Relaxed structures: AuInBi

In AuInBi, one Bi atom in 8 was replaced by As or Sn. All runs used one cell of 24 atoms, in which the atoms and the lattice relaxed.

AuInBi (C2/m), relaxed in r2SCAN:
{"group": "C2/m", "cell": {"a": 7.939, "b": 4.584, "c": 9.123, "beta": 106.92}, "sites": [["Au", "4i", 0.0964, 0, 0.2893], ["Bi", "4i", 0.1208, 0.5, 0.8615], ["In", "4i", 0.2054, 0, 0.6164]]}

As substituting for Bi in AuInBi (C2/m), 1 in 8, relaxed in r2SCAN:
24
Lattice="7.8856 4.551 -0.1435 -7.8856 4.551 0.1435 5.4148 0 8.6023" pbc="T T T"
Bi 2.646 4.551 1.117
Bi -1.293 2.278 1.189
Bi -1.293 6.824 1.189
As -5.231 4.551 1.595
Au 7.986 4.551 2.303
Au 3.96 2.228 2.377
Au 3.96 6.874 2.377
Au 0.046 4.551 2.513
In 5.318 4.551 3.189
In 1.379 2.27 3.321
In 1.379 6.832 3.321
In -2.573 4.551 3.393
In 7.961 4.551 5.19
In 4.048 2.293 5.262
In 4.048 6.808 5.262
In 0.096 4.551 5.364
Au 5.37 4.551 6.084
Au 1.43 2.267 6.164
Au -2.527 4.551 6.236
Au 1.43 6.835 6.164
Bi 10.651 4.551 7.342
Bi 6.717 2.26 7.402
Bi 6.717 6.841 7.402
Bi 2.749 4.551 7.474

As substituting for Bi in AuInBi (C2/m), 1 in 8, relaxed in PBEsol:
24
Lattice="7.8375 4.5271 -0.1418 -7.8375 4.5271 0.1418 5.3803 0 8.4264" pbc="T T T"
Bi 2.637 4.527 1.042
Bi -1.288 2.26 1.113
Bi -1.288 6.795 1.113
As -5.199 4.527 1.473
Au 7.938 4.527 2.218
Au 3.933 2.215 2.29
Au 3.933 6.84 2.29
Au 0.044 4.527 2.402
In 5.284 4.527 3.134
In 1.368 2.259 3.239
In 1.368 6.795 3.239
In -2.559 4.527 3.309
In 7.896 4.527 5.097
In 4.034 2.296 5.167
In 0.096 4.527 5.236
In 4.034 6.758 5.167
Au 1.42 2.259 6.057
Au -2.506 4.527 6.128
Au 5.337 4.527 6.065
Au 1.42 6.795 6.057
Bi 10.584 4.527 7.204
Bi 6.702 2.202 7.334
Bi 6.702 6.852 7.334
Bi 2.676 4.527 7.407

Sn substituting for Bi in AuInBi (C2/m), 1 in 8, relaxed in r2SCAN:
24
Lattice="7.9131 4.5704 -0.1444 -7.9131 4.5704 0.1444 5.4332 0 8.6342" pbc="T T T"
Bi -1.298 2.283 1.24
Bi 2.662 4.57 1.168
Bi -1.298 6.857 1.24
Sn -5.253 4.57 1.378
Au 3.984 2.255 2.427
Au 7.993 4.57 2.354
Au 3.984 6.886 2.427
Au 0.046 4.57 2.525
In 5.335 4.57 3.236
In 1.381 2.281 3.325
In 1.381 6.86 3.325
In -2.582 4.57 3.397
In 8.001 4.57 5.234
In 4.059 2.293 5.306
In 4.059 6.848 5.306
In 0.097 4.57 5.37
Au 5.388 4.57 6.129
Au 1.429 2.288 6.172
Au -2.522 4.57 6.244
Au 1.429 6.853 6.172
Bi 10.687 4.57 7.302
Bi 6.749 2.253 7.42
Bi 6.749 6.888 7.42
Bi 2.737 4.57 7.493

Sn substituting for Bi in AuInBi (C2/m), 1 in 8, relaxed in PBEsol:
24
Lattice="7.8623 4.5376 -0.1421 -7.8623 4.5376 0.1421 5.3982 0 8.4872" pbc="T T T"
Bi 2.646 4.538 1.083
Bi -1.293 2.265 1.154
Bi -1.293 6.81 1.154
Sn -5.22 4.538 1.307
Au 7.937 4.538 2.279
Au 3.961 2.243 2.351
Au 0.045 4.538 2.437
Au 3.961 6.832 2.351
In 5.302 4.538 3.19
In 1.373 2.266 3.267
In -2.563 4.538 3.338
In 1.373 6.809 3.267
In 7.945 4.538 5.145
In 4.034 2.281 5.216
In 4.034 6.795 5.216
In 0.095 4.538 5.272
Au 1.42 2.271 6.099
Au 5.354 4.538 6.078
Au 1.42 6.804 6.099
Au -2.507 4.538 6.17
Bi 10.619 4.538 7.237
Bi 6.713 2.227 7.355
Bi 2.71 4.538 7.428
Bi 6.713 6.848 7.355
